Relaxed structures: InS

One point defect at a time was put into strained InS: In vacancy; S-on-In antisite; S interstitial. The perfect cell has 36 atoms. Its lattice was held, and the atoms relaxed.

InS (C2/m), under +1% of biaxial strain in the (001) plane, relaxed in PBE+D3(BJ):
{"group": "C2/m", "cell": {"a": 11.765, "b": 4.013, "c": 4.152, "beta": 110.36}, "sites": [["In", "4i", 0.1194, 0, 0.2302], ["S", "4i", 0.1533, 0.5, 0.6642]]}

A neutral In vacancy in InS (C2/m), under +1% of biaxial strain in the (001) plane, 36-atom cell, relaxed in PBE+D3(BJ):
35
Lattice="4.6762 -4.7676 -7.7762 -0.8026 -6.6297 7.7762 -8.9508 3.3148 -3.8328" pbc="T T T"
S -1.444 -2.462 -10.082
In -0.27 -4.322 -7.86
S -0.295 -2.034 -6.518
S 1.232 -5.938 -6.362
S -5.93 -2.016 -6.38
S -1.668 -6.924 -5.177
S -2.917 -3.213 -5.15
In -5.166 -3.713 -4.125
In -6.359 -0.204 -4.125
In -3.766 -7.637 -3.93
In 2.5 -7.499 -3.875
In 1.286 -3.928 -3.875
In -2.786 -0.947 -3.832
In -1.414 -4.748 -3.678
S 3.987 -9.249 -2.492
S -4.817 -1.637 -2.457
S 1.399 -1.635 -2.492
S -3.448 -5.558 -2.306
S 1.041 -10.223 -1.303
S 0.122 -6.315 -1.332
S -7.822 -2.659 -1.34
S -1.53 -2.657 -1.303
In -2.104 -7.072 -0.551
In -3.65 -3.367 -0.084
In -6.278 -4.307 0.116
In -7.602 -0.41 0.116
In -1.329 -0.452 0.186
In 1.247 -8.164 0.363
In -0.112 -4.164 0.363
S -2.276 -5.197 1.258
S 2.282 -9.645 2.351
S -0.195 -2.359 2.351
S -5.073 -5.86 2.626
In -0.941 -6.677 3.792
In -4.817 -3.727 4.098

A neutral S-on-In antisite in InS (C2/m), under +1% of biaxial strain in the (001) plane, 36-atom cell, spin-polarized, relaxed in PBE+D3(BJ):
36
Lattice="4.6762 -4.7676 -7.7762 -0.8026 -6.6297 7.7762 -8.9508 3.3148 -3.8328" pbc="T T T"
S -1.357 -2.583 -10.266
S -4.186 -3.296 -8.841
In -0.209 -4.326 -7.807
S -3.937 -1.566 -7.765
S -0.211 -2.087 -6.421
S 1.341 -5.939 -6.348
S -1.718 -6.9 -5.231
S -2.987 -3.207 -5.179
In -3.754 -7.644 -3.871
In -5.118 -3.785 -3.925
In 1.219 -3.84 -3.878
In -2.783 -0.945 -3.896
In -6.369 -0.038 -3.896
In 2.474 -7.444 -3.797
In -1.449 -4.728 -3.704
S 3.947 -9.206 -2.508
S -4.805 -1.593 -2.465
S 1.416 -1.592 -2.507
S -3.536 -5.478 -2.403
S 2.507 -5.421 -2.3
S -0.216 -6.482 -1.393
S -1.588 -2.656 -1.368
S 1.031 -10.223 -1.347
S -7.834 -2.59 -1.311
In -2.363 -7.197 -0.292
In -6.284 -4.289 0.04
In -0.06 -4.329 0.016
In -3.641 -3.365 -0.015
In -1.324 -0.439 0.039
In 1.232 -8.139 0.28
In -7.473 -0.543 0.34
S -2.141 -5.021 1.338
S 2.253 -9.648 2.341
S -5.125 -5.977 2.482
In -0.949 -6.655 3.813
In -4.782 -3.817 3.879

A neutral S interstitial in InS (C2/m), under +1% of biaxial strain in the (001) plane, 36-atom cell, relaxed in PBE+D3(BJ):
37
Lattice="4.6762 -4.7676 -7.7762 -0.8026 -6.6297 7.7762 -8.9508 3.3148 -3.8328" pbc="T T T"
In -0.218 -4.335 -7.895
In -4.169 -1.465 -7.754
S 1.312 -5.864 -6.394
S -4.777 -5.797 -6.409
S -0.023 -2.209 -6.388
S -3.064 -3.079 -5.261
In -6.272 0.663 -4.357
In 1.197 -3.933 -4.006
In 2.561 -7.579 -3.895
In -3.764 -7.423 -3.895
In -1.493 -4.651 -3.929
In -5.081 -3.7 -3.779
In -2.735 -0.978 -3.804
S -7.049 -1.178 -3.122
S -2.192 -9.045 -2.512
S 2.761 -5.389 -2.516
S 1.456 -1.736 -2.469
S -3.451 -5.335 -2.44
S -4.436 -1.746 -2.173
S -9.148 1.196 -1.459
S 1.071 -10.184 -1.37
S -6.497 -6.463 -1.353
S -0.329 -6.548 -1.388
S -1.412 -2.63 -1.332
In -7.493 -0.534 -0.386
In -3.621 -3.238 -0.108
In -2.35 -7.229 0.039
In -0.341 -4.395 -0.041
In 1.262 -8.036 0.127
In -1.278 -0.381 0.088
In -6.168 -4.348 0.187
S -2.173 -5.02 1.465
S -4.816 -5.837 2.538
S -6.37 -2.115 2.478
S 1.054 -6.329 2.669
In -1.03 -6.524 3.985
In -4.776 -3.524 3.999
